Tetragonal MoSiSb from first principles

MoSiSb was modelled from MoAlSb (I4mm) by replacing Al by Si.

Our DFT code relaxed the cell in r2SCAN, with our DFT code's soft PAW datasets, plane waves to 500 eV, Gaussian smearing of 0.1 eV. A copy was also relaxed with PBEsol (our DFT code).

Computing times, on virtual CPUs of a shared AMD EPYC server
Method | k-points | One run
r2SCAN (our DFT code) | 11×11×11 | 32 s on 1 CPU
PBEsol (our DFT code) | 11×11×11 | 22 s on 1 CPU
TM (VASP) | 11×11×11 | not given
r2SCAN+D3(BJ)+SOC (our DFT code) | 11×11×11 | 75 s on 1 CPU
HSE06 (our DFT code) | 9×9×9 | 60 s on 2 CPUs
RPA@r2SCAN (VASP) | n/a | not given
PBEsol+DMFT (w2dynamics) | 18×18×18 | not given
One run is the wall time to compute the 3-atom cell from scratch, at fixed geometry with those k-points, plus any analysis of its bands, orbitals and charges, which differs between methods. The RPA's time for a cell covers about twenty starts of its program, on the primitive cell and several k-meshes, which count as one run. DMFT's k-points and times are for primitive cells, which can have fewer atoms, and one run covers its bands and all the iterations of its loop.

The plasma energy is the unscreened one, from the bands' slopes on the Fermi surface, which was sampled on a fine grid of its own, and not on the k-mesh. It is not the plasmon's energy, which is shifted by transitions between bands. Among metals that have been measured, Drude fits to optical data mostly come within 10% of such values for simple and noble metals. They are up to about 40% lower for transition metals and their compounds, and lower still for strongly correlated ones. The mean over directions is a root mean square. The resistivity is only the part that phonons cause in a perfect, ordered crystal, by the Boltzmann equation with harmonic phonons and no thermal expansion. In tests, half of 74 compounds measured 1.1 to 2 times r2SCAN's value, or 1.2 to 2.1 times PBEsol's, in part from their defects. A quarter measured more, carbides often several times as much, and a few about a third less than was computed. The mean over directions is the inverse of the mean conductivity, and is near a polycrystal's value.

The crystal is tetragonal (I4mm). Its primitive cell in JSON:
{"lattice_angstrom": [[0.0, -3.3649, 0.0], [-3.3649, 0.0, 0.0], [1.6825, -1.6825, -4.5184]], "species": ["Si", "Mo", "Sb"], "fractional": [[0.36, 0.64, 0.28], [0.9792, 0.0208, 0.0415], [0.6674, 0.3326, 0.6653]]}

At 0 K, r2SCAN finds no imaginary vibration in a supercell of 192 atoms. In r2SCAN it is unstable against its elements. The RPA's numerical error is about 5 meV per atom in a crystal with a clear gap and 15 in one without, or at times three times that, so it doesn't resolve smaller differences. In RPA@r2SCAN (VASP), at the r2SCAN geometry, this crystal's formation energy from the elements is 0.063 eV/atom.

Formation energy (eV/atom): r2SCAN gives 0.130, PBEsol gives −0.023
Volume per atom (Å³): r2SCAN gives 17.05, PBEsol gives 16.75
Resistivity from phonons at 300 K (mean over directions), in μΩ cm: r2SCAN gives 21.6, PBEsol gives 18.7
Drude plasma energy (mean over directions), in eV: r2SCAN gives 6.02, PBEsol gives 5.96

It has no band gap in r2SCAN. It has none in HSE06 either. Dynamical mean-field theory (PBEsol+DMFT in w2dynamics; U = 3.2 eV and J = 0.53 eV on Mo d; a static U of 2 eV on Sb p) describes the paramagnet at 600 K. Such results depend on U and J, and some true Mott insulators stay metals. The paramagnet is a Fermi liquid. It has a mass enhancement of 1.1 and no large unscreened d moment.